Relaxed structures: Pb2ZrTiO6

In Pb2ZrTiO6, a fraction x of the Pb atoms was replaced by Sn. Every composition used one cell of 10 atoms with 2 of these sites, and the atoms and the lattice relaxed.

Pb2ZrTiO6 (I4mm), relaxed in PBEsol (VASP):
{"group": "I4mm", "cell": {"a": 5.669, "c": 8.297}, "sites": [["O", "2a", 0, 0, 0.0016], ["O", "2a", 0, 0, 0.5181], ["O", "8c", 0.2426, 0.2426, 0.7473], ["Pb", "4b", 0, 0.5, 0.0584], ["Ti", "2a", 0, 0, 0.7814], ["Zr", "2a", 0, 0, 0.2831]]}
